Relaxed structures: Li

In pure Li, one Li atom in 48 was replaced by Ti or Hf. All runs used one cell of 48 atoms, in which the atoms and the lattice relaxed.

Li (Immm), relaxed in PBEsol (our DFT code):
{"group": "Immm", "cell": {"a": 3.037, "b": 3.051, "c": 4.359}, "sites": [["Li", "2a", 0, 0, 0]]}

Li (Immm), relaxed in r2SCAN (our DFT code):
{"group": "Immm", "cell": {"a": 3.076, "b": 3.086, "c": 4.417}, "sites": [["Li", "2a", 0, 0, 0]]}

Li (Immm), relaxed in LDA (SIESTA):
{"group": "Immm", "cell": {"a": 2.947, "b": 2.962, "c": 4.217}, "sites": [["Li", "2a", 0, 0, 0]]}

Ti substituting for Li in Li (Immm), 1 in 48, spin-polarized, relaxed in PBEsol (our DFT code):
{"group": "Fmmm", "cell": {"a": 12.155, "b": 17.372, "c": 18.176}, "sites": [["Li", "4b", 0, 0, 0.5], ["Li", "8e", 0.25, 0.25, 0], ["Li", "8g", 0.246, 0, 0], ["Li", "8h", 0, 0.2483, 0], ["Li", "8i", 0, 0, 0.1646], ["Li", "8i", 0, 0, 0.3332], ["Li", "16j", 0.25, 0.25, 0.1671], ["Li", "16m", 0, 0.2492, 0.3339], ["Li", "16n", 0.2465, 0, 0.1654], ["Li", "32p", 0.1233, 0.1241, 0.0823], ["Li", "32p", 0.1244, 0.1247, 0.2497], ["Li", "32p", 0.1256, 0.1243, 0.4167], ["Ti", "4a", 0, 0, 0]]}

Ti substituting for Li in Li (Immm), 1 in 48, spin-polarized, relaxed in r2SCAN (our DFT code):
{"group": "Fmmm", "cell": {"a": 12.321, "b": 17.637, "c": 18.412}, "sites": [["Li", "4b", 0, 0, 0.5], ["Li", "8e", 0.25, 0.25, 0], ["Li", "8g", 0.2464, 0, 0], ["Li", "8h", 0, 0.2487, 0], ["Li", "8i", 0, 0, 0.1651], ["Li", "8i", 0, 0, 0.3331], ["Li", "16j", 0.25, 0.25, 0.1669], ["Li", "16m", 0, 0.2491, 0.3337], ["Li", "16n", 0.2473, 0, 0.1655], ["Li", "32p", 0.1231, 0.124, 0.0823], ["Li", "32p", 0.1248, 0.1248, 0.2497], ["Li", "32p", 0.1253, 0.1243, 0.4166], ["Ti", "4a", 0, 0, 0]]}

Ti substituting for Li in Li (Immm), 1 in 48, spin-polarized, relaxed in LDA (SIESTA):
{"group": "Fmmm", "cell": {"a": 11.759, "b": 16.741, "c": 17.687}, "sites": [["Li", "4b", 0, 0, 0.5], ["Li", "8e", 0.25, 0.25, 0], ["Li", "8g", 0.2458, 0, 0], ["Li", "8h", 0, 0.2485, 0], ["Li", "8i", 0, 0, 0.1649], ["Li", "8i", 0, 0, 0.3333], ["Li", "16j", 0.25, 0.25, 0.1676], ["Li", "16m", 0, 0.2491, 0.3347], ["Li", "16n", 0.2453, 0, 0.1656], ["Li", "32p", 0.1237, 0.1245, 0.0821], ["Li", "32p", 0.1238, 0.1246, 0.2494], ["Li", "32p", 0.1265, 0.1234, 0.4168], ["Ti", "4a", 0, 0, 0]]}

Hf substituting for Li in Li (Immm), 1 in 48, relaxed in PBEsol (our DFT code):
{"group": "Fmmm", "cell": {"a": 12.11, "b": 17.287, "c": 18.277}, "sites": [["Hf", "4a", 0, 0, 0], ["Li", "4b", 0, 0, 0.5], ["Li", "8e", 0.25, 0.25, 0], ["Li", "8g", 0.2478, 0, 0], ["Li", "8h", 0, 0.2468, 0], ["Li", "8i", 0, 0, 0.1663], ["Li", "8i", 0, 0, 0.3343], ["Li", "16j", 0.25, 0.25, 0.1682], ["Li", "16m", 0, 0.2491, 0.3345], ["Li", "16n", 0.2438, 0, 0.1646], ["Li", "32p", 0.1237, 0.1243, 0.2497], ["Li", "32p", 0.1245, 0.1254, 0.0825], ["Li", "32p", 0.1262, 0.124, 0.4169]]}

Hf substituting for Li in Li (Immm), 1 in 48, relaxed in r2SCAN (our DFT code):
{"group": "Fmmm", "cell": {"a": 12.256, "b": 17.5, "c": 18.522}, "sites": [["Hf", "4a", 0, 0, 0], ["Li", "4b", 0, 0, 0.5], ["Li", "8e", 0.25, 0.25, 0], ["Li", "8g", 0.2478, 0, 0], ["Li", "8h", 0, 0.2463, 0], ["Li", "8i", 0, 0, 0.1662], ["Li", "8i", 0, 0, 0.3343], ["Li", "16j", 0.25, 0.25, 0.1682], ["Li", "16m", 0, 0.2492, 0.3343], ["Li", "16n", 0.2432, 0, 0.1642], ["Li", "32p", 0.1239, 0.1241, 0.2497], ["Li", "32p", 0.1246, 0.1255, 0.0826], ["Li", "32p", 0.126, 0.1241, 0.4169]]}

Hf substituting for Li in Li (Immm), 1 in 48, relaxed in LDA (SIESTA):
{"group": "Fmmm", "cell": {"a": 11.772, "b": 16.743, "c": 17.739}, "sites": [["Hf", "4a", 0, 0, 0], ["Li", "4b", 0, 0, 0.5], ["Li", "8e", 0.25, 0.25, 0], ["Li", "8g", 0.2495, 0, 0], ["Li", "8h", 0, 0.246, 0], ["Li", "8i", 0, 0, 0.1674], ["Li", "8i", 0, 0, 0.335], ["Li", "16j", 0.25, 0.25, 0.1686], ["Li", "16m", 0, 0.2493, 0.3344], ["Li", "16n", 0.244, 0, 0.1645], ["Li", "32p", 0.1237, 0.1242, 0.2501], ["Li", "32p", 0.1257, 0.1261, 0.0833], ["Li", "32p", 0.1259, 0.1243, 0.417]]}
